Crystal record: La4AsTe7 (P-4m2)

The starting structure is a calculated one, made by putting other elements into a structure from the Materials Project or the Crystallography Open Database and relaxing it with the learned potential PET-OMat.

Method
PBEsol: plane-wave DFT, gave the structure
HSE06: hybrid DFT, relaxed for itself
SevenNet-0: machine-learned potential, relaxed for itself

Computing times, on virtual CPUs of a shared Intel Xeon server
Method | k-points | One run
PBEsol | 7×7×2 | 3.2 min on 1 CPU
r2SCAN | 7×7×2 | 3 min on 1 CPU
HSE06 | 7×7×2 | 2.9 min on 8 CPUs
HISS | 7×7×2 | 3.2 min on 8 CPUs
SevenNet-0 | n/a | under 1 s on 1 CPU
One run is the wall time to compute the 12-atom cell from scratch, at fixed geometry with those k-points, plus any analysis of its bands, orbitals and charges, which differs between methods.

HSE06 tends to make a metal's bands too wide and its moments too large, so a GGA is often nearer to measurement. The density of states is a broadened average over interpolated bands, and can be 20% or more from the value at the Fermi level itself.

Structure
The crystal is tetragonal (P-4m2). Its primitive cell in extended XYZ format, in Å:
12
Lattice="4.4069 0 0 0 4.4069 0 0 0 18.3994" pbc="T T T"
As 0 0 0
Te 2.203 2.203 0
Te 2.203 2.203 9.2
Te 0 0 9.2
Te 0 2.203 5.792
Te 2.203 0 12.607
Te 0 2.203 15.034
Te 2.203 0 3.366
La 0 2.203 2.43
La 2.203 0 15.969
La 0 2.203 11.757
La 2.203 0 6.642

Stability
At 0 K, PBEsol finds no imaginary vibration at the zone centre, though SevenNet-0 finds it unstable, with imaginary vibration at the zone centre (down to 54i cm⁻¹).

Properties
Formation energy (eV/atom): PBEsol gives −1.386, HSE06 gives −1.565, SevenNet-0 gives −1.397
Volume per atom (Å³): PBEsol gives 29.78, HSE06 gives 30.82, SevenNet-0 gives 31.22
Bulk modulus (GPa): PBEsol gives 62
Density of states within 0.4 eV of E_F (states/eV per atom): PBEsol gives 0.21, HSE06 gives 0.15
Shear modulus (GPa): PBEsol gives 31
Debye temperature from elasticity (K): PBEsol gives 224

It has no band gap in PBEsol, and the states at the Fermi level are mainly Te p and As p. It has none in HSE06 or HISS either.